Relaxed structures: Pt2PdNi6

Films of Pt2PdNi6 with (100) faces were cut to different thicknesses. Each has the bulk's composition, and bare surfaces. The in-plane lattice was held at the bulk's, and all atoms relaxed.

The (100) surface of Pt2PdNi6 (P42/mnm), 3.8 Å film, spin-polarized, relaxed in PBEsol:
9
Lattice="7.6623 0 0 0 3.6812 0 0 0 15.7138" pbc="T T F"
Pt 1.413 1.841 6.58
Ni 3.902 1.841 6.74
Ni 6.31 1.841 6.726
Pd 0 0 7.857
Ni 2.615 0 7.859
Ni 5.048 0 7.854
Ni 1.352 1.841 8.988
Ni 3.76 1.841 8.973
Pt 6.249 1.841 9.134

The (100) surface of Pt2PdNi6 (P42/mnm), 3.8 Å film, spin-polarized, relaxed in r2SCAN:
9
Lattice="7.7006 0 0 0 3.7202 0 0 0 15.7138" pbc="T T F"
Pt 1.456 1.86 6.579
Ni 3.951 1.86 6.735
Ni 6.35 1.86 6.71
Ni 5.076 0 7.824
Pd 0 0 7.857
Ni 2.625 0 7.89
Ni 1.351 1.86 9.004
Ni 3.749 1.86 8.978
Pt 6.245 1.86 9.135

The (100) surface of Pt2PdNi6 (P42/mnm), 7.7 Å film, spin-polarized, relaxed in PBEsol:
18
Lattice="7.6623 0 0 0 3.6812 0 0 0 19.5454" pbc="T T F"
Pt 1.438 1.841 6.591
Ni 6.275 1.841 6.722
Ni 3.9 1.841 6.805
Ni 2.633 0 7.81
Pd 7.649 0 7.753
Ni 5.05 0 7.889
Ni 1.26 1.841 9.113
Ni 3.786 1.841 9.122
Pt 6.319 1.841 9.192
Pt 2.488 0 10.353
Ni 5.091 0 10.433
Ni 7.617 0 10.423
Ni 1.219 1.841 11.657
Ni 6.465 1.841 11.736
Pd 3.818 1.841 11.792
Ni 0.069 0 12.74
Ni 2.444 0 12.823
Pt 5.269 0 12.954

The (100) surface of Pt2PdNi6 (P42/mnm), 7.7 Å film, spin-polarized, relaxed in r2SCAN:
18
Lattice="7.7006 0 0 0 3.7202 0 0 0 19.5454" pbc="T T F"
Pt 1.44 1.86 6.583
Ni 6.314 1.86 6.72
Ni 3.921 1.86 6.776
Ni 2.663 0 7.763
Pd 7.68 0 7.759
Ni 5.074 0 7.875
Ni 1.263 1.86 9.102
Ni 3.802 1.86 9.094
Pt 6.347 1.86 9.209
Pt 2.497 0 10.336
Ni 5.113 0 10.444
Ni 7.652 0 10.451
Ni 1.224 1.86 11.67
Pd 3.829 1.86 11.787
Ni 6.514 1.86 11.782
Ni 0.07 0 12.769
Ni 2.464 0 12.825
Pt 5.29 0 12.962

The (100) surface of Pt2PdNi6 (P42/mnm), 11.5 Å film, spin-polarized, relaxed in PBEsol:
27
Lattice="7.6623 0 0 0 3.6812 0 0 0 23.377" pbc="T T F"
Pt 1.424 1.841 6.589
Ni 6.273 1.841 6.735
Ni 3.894 1.841 6.788
Ni 2.626 0 7.798
Pd 7.645 0 7.772
Ni 5.05 0 7.868
Ni 1.247 1.841 9.123
Ni 3.777 1.841 9.103
Pt 6.316 1.841 9.217
Pt 2.467 0 10.345
Ni 5.096 0 10.427
Ni 7.608 0 10.474
Ni 1.208 1.841 11.635
Pd 3.831 1.841 11.689
Ni 6.454 1.841 11.742
Ni 0.054 0 12.903
Ni 2.566 0 12.95
Pt 5.195 0 13.032
Pt 1.347 1.841 14.16
Ni 3.885 1.841 14.274
Ni 6.415 1.841 14.254
Ni 2.613 0 15.509
Pd 0.017 0 15.605
Ni 5.037 0 15.579
Ni 1.39 1.841 16.642
Ni 3.768 1.841 16.589
Pt 6.238 1.841 16.788

The (100) surface of Pt2PdNi6 (P42/mnm), 11.5 Å film, spin-polarized, relaxed in r2SCAN:
27
Lattice="7.7006 0 0 0 3.7202 0 0 0 23.377" pbc="T T F"
Pt 1.442 1.86 6.572
Ni 3.923 1.86 6.747
Ni 6.316 1.86 6.704
Pd 7.679 0 7.747
Ni 2.667 0 7.756
Ni 5.08 0 7.836
Ni 1.259 1.86 9.088
Ni 3.796 1.86 9.069
Pt 6.346 1.86 9.204
Pt 2.48 0 10.326
Ni 5.131 0 10.433
Ni 7.637 0 10.477
Ni 1.211 1.86 11.605
Pd 3.85 1.86 11.689
Ni 6.489 1.86 11.772
Ni 0.063 0 12.9
Ni 2.569 0 12.944
Pt 5.221 0 13.051
Pt 1.355 1.86 14.173
Ni 3.904 1.86 14.308
Ni 6.441 1.86 14.289
Ni 2.621 0 15.541
Pd 0.022 0 15.63
Ni 5.034 0 15.621
Ni 3.778 1.86 16.63
Ni 1.385 1.86 16.673
Pt 6.259 1.86 16.805

The (100) surface of Pt2PdNi6 (P42/mnm), 15.3 Å film, spin-polarized, relaxed in PBEsol:
36
Lattice="7.6623 0 0 0 3.6812 0 0 0 27.2086" pbc="T T F"
Pt 1.427 1.841 6.587
Ni 6.275 1.841 6.729
Ni 3.896 1.841 6.79
Ni 2.629 0 7.795
Pd 7.648 0 7.766
Ni 5.052 0 7.861
Ni 1.251 1.841 9.123
Ni 3.782 1.841 9.108
Pt 6.318 1.841 9.21
Pt 2.474 0 10.346
Ni 5.101 0 10.43
Ni 7.612 0 10.466
Ni 1.211 1.841 11.625
Pd 3.835 1.841 11.699
Ni 6.452 1.841 11.733
Ni 0.06 0 12.893
Ni 2.574 0 12.954
Pt 5.194 0 13.05
Pt 1.363 1.841 14.158
Ni 3.891 1.841 14.316
Ni 6.405 1.841 14.255
Pd 0.004 0 15.51
Ni 2.621 0 15.476
Ni 5.042 0 15.584
Ni 3.781 1.841 16.743
Ni 1.27 1.841 16.779
Pt 6.305 1.841 16.863
Pt 2.487 0 17.998
Ni 5.082 0 18.085
Ni 7.613 0 18.1
Ni 1.221 1.841 19.348
Pd 3.817 1.841 19.443
Ni 6.461 1.841 19.413
Ni 0.065 0 20.418
Ni 2.444 0 20.48
Pt 5.258 0 20.621

The (100) surface of Pt2PdNi6 (P42/mnm), 15.3 Å film, spin-polarized, relaxed in r2SCAN:
36
Lattice="7.7006 0 0 0 3.7202 0 0 0 27.2086" pbc="T T F"
Pt 1.443 1.86 6.561
Ni 3.923 1.86 6.738
Ni 6.318 1.86 6.69
Pd 7.68 0 7.742
Ni 2.667 0 7.75
Ni 5.081 0 7.831
Ni 1.26 1.86 9.081
Ni 3.795 1.86 9.063
Pt 6.348 1.86 9.19
Pt 2.48 0 10.32
Ni 5.125 0 10.421
Ni 7.632 0 10.466
Ni 1.204 1.86 11.594
Pd 3.849 1.86 11.688
Ni 6.487 1.86 11.754
Ni 0.067 0 12.878
Ni 2.575 0 12.928
Pt 5.223 0 13.052
Pt 1.372 1.86 14.157
Ni 3.917 1.86 14.33
Ni 6.425 1.86 14.281
Ni 2.637 0 15.455
Pd 7.7 0 15.52
Ni 5.054 0 15.615
Ni 3.781 1.86 16.742
Ni 1.274 1.86 16.788
Pt 6.33 1.86 16.888
Pt 2.497 0 18.019
Ni 5.11 0 18.128
Ni 7.645 0 18.146
Ni 1.231 1.86 19.377
Pd 3.83 1.86 19.467
Ni 6.517 1.86 19.458
Ni 0.073 0 20.47
Ni 2.467 0 20.519
Pt 5.293 0 20.648
